Trigonal Ge3S5Se from first principles

Ge3S5Se was modelled from Hf3S5Se (R3; itself made from HfS2 by substitution) by replacing Hf by Zr, then replacing Zr by Ge.

We optimised the atoms and lattice with plane-wave r2SCAN+rVV10 in our DFT code, keeping the symmetry. We then ran the hybrid HSE06 (VASP) on the result. For comparison we relaxed it with rVV10 (our DFT code) and LDA (VASP).

Computing times, on virtual CPUs of a shared AMD EPYC server
Method | k-points | One run
r2SCAN+rVV10 (our DFT code) | 6×6×6 | 81 s on 1 CPU
rVV10 (our DFT code) | 6×6×6 | 52 s on 1 CPU
LDA (VASP) | 6×6×6 | not given
r2SCAN+SOC (our DFT code) | 6×6×6 | 1.9 min on 2 CPUs
HSE06 (VASP) | 3×3×3 | not given
One run is the wall time to compute the 9-atom cell from scratch, at fixed geometry with those k-points, plus any analysis of its bands, orbitals and charges, which differs between methods.

The formation energy's elemental references include the S8 molecule.

Trigonal, R3 (No. 146, hexagonal axes), with a = 5.961 Å, c = 17.893 Å
S 9b (0.0006, 0.3347, 0.0778), 3a (0, 0, 0.5907), 3a (0, 0, 0.9242)
Se 3a (0, 0, 0.2493)
Ge 9b (0.3334, 0.3285, 0.0008)

Ge has 5 S at 2.40 to 2.43 and 1 Se at 2.52 Å.

At 0 K, r2SCAN+rVV10 finds no imaginary vibration at the zone centre.

Band gap (eV): r2SCAN+rVV10 gives 0.74, HSE06 gives 1.24, rVV10 gives 0.28, LDA gives 0.29
Formation energy (eV/atom): r2SCAN+rVV10 gives −0.326, rVV10 gives −0.255, LDA gives −0.317
Volume per atom (Å³): r2SCAN+rVV10 gives 20.39, rVV10 gives 20.97, LDA gives 19.29
Bulk modulus (GPa): rVV10 gives 40
Harmonic-mean electron mass (m_e): r2SCAN+rVV10 gives 0.352
Harmonic-mean hole mass (m_e): r2SCAN+rVV10 gives 0.48
Shear modulus (GPa): rVV10 gives 22
Highest TO phonon at Γ (cm⁻¹): r2SCAN+rVV10 gives 387, rVV10 gives 350

In r2SCAN+rVV10 the gap is indirect; the valence edge is mainly S p and Se p; the conduction edge is mainly S p and Ge s. VdW-DF2 in the program VASP disagrees on the harmonic-mean hole mass, giving 1.35 m_e.